Relaxed structures: Mg2NiCu

In Mg2NiCu, every Cu atom was replaced by Zn, Pd or Au. Each began in the structure of Mg2NiCu, and the atoms and the lattice relaxed within its symmetry.

Mg2NiCu (Fm-3m), relaxed in MS2 (VASP):
{"group": "Fm-3m", "cell": {"a": 6.115}, "sites": [["Cu", "4b", 0, 0, 0.5], ["Mg", "8c", 0.25, 0.25, 0.25], ["Ni", "4a", 0, 0, 0]]}

Mg2NiCu (Fm-3m), relaxed in vdW-DF-C09 (SIESTA):
{"group": "Fm-3m", "cell": {"a": 6.125}, "sites": [["Cu", "4b", 0, 0, 0.5], ["Mg", "8c", 0.25, 0.25, 0.25], ["Ni", "4a", 0, 0, 0]]}

Mg2NiZn (Fm-3m), relaxed in PBEsol (our DFT code):
{"group": "Fm-3m", "cell": {"a": 6.234}, "sites": [["Mg", "8c", 0.25, 0.25, 0.25], ["Ni", "4a", 0, 0, 0], ["Zn", "4b", 0, 0, 0.5]]}

Mg2NiZn (Fm-3m), relaxed in optPBE-vdW (VASP):
{"group": "Fm-3m", "cell": {"a": 6.324}, "sites": [["Mg", "8c", 0.25, 0.25, 0.25], ["Ni", "4a", 0, 0, 0], ["Zn", "4b", 0, 0, 0.5]]}

Mg2NiZn (Fm-3m), relaxed in LDA (VASP):
{"group": "Fm-3m", "cell": {"a": 6.149}, "sites": [["Mg", "8c", 0.25, 0.25, 0.25], ["Ni", "4a", 0, 0, 0], ["Zn", "4b", 0, 0, 0.5]]}

Mg2NiZn (Fm-3m), relaxed in MS2 (VASP):
{"group": "Fm-3m", "cell": {"a": 6.234}, "sites": [["Mg", "8c", 0.25, 0.25, 0.25], ["Ni", "4a", 0, 0, 0], ["Zn", "4b", 0, 0, 0.5]]}

Mg2NiZn (Fm-3m), relaxed in HSE06 (our DFT code):
{"group": "Fm-3m", "cell": {"a": 6.293}, "sites": [["Mg", "8c", 0.25, 0.25, 0.25], ["Ni", "4a", 0, 0, 0], ["Zn", "4b", 0, 0, 0.5]]}

Mg2NiZn (Fm-3m), relaxed in vdW-DF-C09 (SIESTA):
{"group": "Fm-3m", "cell": {"a": 6.209}, "sites": [["Mg", "8c", 0.25, 0.25, 0.25], ["Ni", "4a", 0, 0, 0], ["Zn", "4b", 0, 0, 0.5]]}

Mg2NiPd (Fm-3m), relaxed in optPBE-vdW (VASP):
{"group": "Fm-3m", "cell": {"a": 6.25}, "sites": [["Mg", "8c", 0.25, 0.25, 0.25], ["Ni", "4a", 0, 0, 0], ["Pd", "4b", 0, 0, 0.5]]}

Mg2NiPd (Fm-3m), relaxed in MS2 (VASP):
{"group": "Fm-3m", "cell": {"a": 6.162}, "sites": [["Mg", "8c", 0.25, 0.25, 0.25], ["Ni", "4a", 0, 0, 0], ["Pd", "4b", 0, 0, 0.5]]}

Mg2NiPd (Fm-3m), relaxed in HSE06 (our DFT code):
{"group": "Fm-3m", "cell": {"a": 6.199}, "sites": [["Mg", "8c", 0.25, 0.25, 0.25], ["Ni", "4a", 0, 0, 0], ["Pd", "4b", 0, 0, 0.5]]}

Mg2NiPd (Fm-3m), relaxed in vdW-DF-C09 (SIESTA):
{"group": "Fm-3m", "cell": {"a": 6.183}, "sites": [["Mg", "8c", 0.25, 0.25, 0.25], ["Ni", "4a", 0, 0, 0], ["Pd", "4b", 0, 0, 0.5]]}

Mg2NiAu (Fm-3m), relaxed in optPBE-vdW (VASP):
{"group": "Fm-3m", "cell": {"a": 6.364}, "sites": [["Au", "4b", 0, 0, 0.5], ["Mg", "8c", 0.25, 0.25, 0.25], ["Ni", "4a", 0, 0, 0]]}

Mg2NiAu (Fm-3m), relaxed in MS2 (VASP):
{"group": "Fm-3m", "cell": {"a": 6.268}, "sites": [["Au", "4b", 0, 0, 0.5], ["Mg", "8c", 0.25, 0.25, 0.25], ["Ni", "4a", 0, 0, 0]]}

Mg2NiAu (Fm-3m), relaxed in HSE06 (our DFT code):
{"group": "Fm-3m", "cell": {"a": 6.315}, "sites": [["Au", "4b", 0, 0, 0.5], ["Mg", "8c", 0.25, 0.25, 0.25], ["Ni", "4a", 0, 0, 0]]}

Mg2NiAu (Fm-3m), relaxed in vdW-DF-C09 (SIESTA):
{"group": "Fm-3m", "cell": {"a": 6.285}, "sites": [["Au", "4b", 0, 0, 0.5], ["Mg", "8c", 0.25, 0.25, 0.25], ["Ni", "4a", 0, 0, 0]]}

Mg2NiPd (Fm-3m), held on the lattice of Mg2NiCu, spin-polarized, relaxed in r2SCAN (our DFT code):
{"group": "Fm-3m", "cell": {"a": 6.133}, "sites": [["Mg", "8c", 0.25, 0.25, 0.25], ["Ni", "4a", 0, 0, 0], ["Pd", "4b", 0, 0, 0.5]]}

Mg2NiPd (Fm-3m), held on the lattice of Mg2NiCu, spin-polarized, relaxed in PBEsol (our DFT code):
{"group": "Fm-3m", "cell": {"a": 6.118}, "sites": [["Mg", "8c", 0.25, 0.25, 0.25], ["Ni", "4a", 0, 0, 0], ["Pd", "4b", 0, 0, 0.5]]}

Mg2NiPd (Fm-3m), held on the lattice of Mg2NiCu, spin-polarized, relaxed in optPBE-vdW (VASP):
{"group": "Fm-3m", "cell": {"a": 6.206}, "sites": [["Mg", "8c", 0.25, 0.25, 0.25], ["Ni", "4a", 0, 0, 0], ["Pd", "4b", 0, 0, 0.5]]}

Mg2NiPd (Fm-3m), held on the lattice of Mg2NiCu, spin-polarized, relaxed in LDA (VASP):
{"group": "Fm-3m", "cell": {"a": 6.04}, "sites": [["Mg", "8c", 0.25, 0.25, 0.25], ["Ni", "4a", 0, 0, 0], ["Pd", "4b", 0, 0, 0.5]]}

Mg2NiPd (Fm-3m), held on the lattice of Mg2NiCu, spin-polarized, relaxed in MS2 (VASP):
{"group": "Fm-3m", "cell": {"a": 6.115}, "sites": [["Mg", "8c", 0.25, 0.25, 0.25], ["Ni", "4a", 0, 0, 0], ["Pd", "4b", 0, 0, 0.5]]}

Mg2NiPd (Fm-3m), held on the lattice of Mg2NiCu, spin-polarized, relaxed in HSE06 (our DFT code):
{"group": "Fm-3m", "cell": {"a": 6.176}, "sites": [["Mg", "8c", 0.25, 0.25, 0.25], ["Ni", "4a", 0, 0, 0], ["Pd", "4b", 0, 0, 0.5]]}

Mg2NiPd (Fm-3m), held on the lattice of Mg2NiCu, spin-polarized, relaxed in vdW-DF-C09 (SIESTA):
{"group": "Fm-3m", "cell": {"a": 6.125}, "sites": [["Mg", "8c", 0.25, 0.25, 0.25], ["Ni", "4a", 0, 0, 0], ["Pd", "4b", 0, 0, 0.5]]}
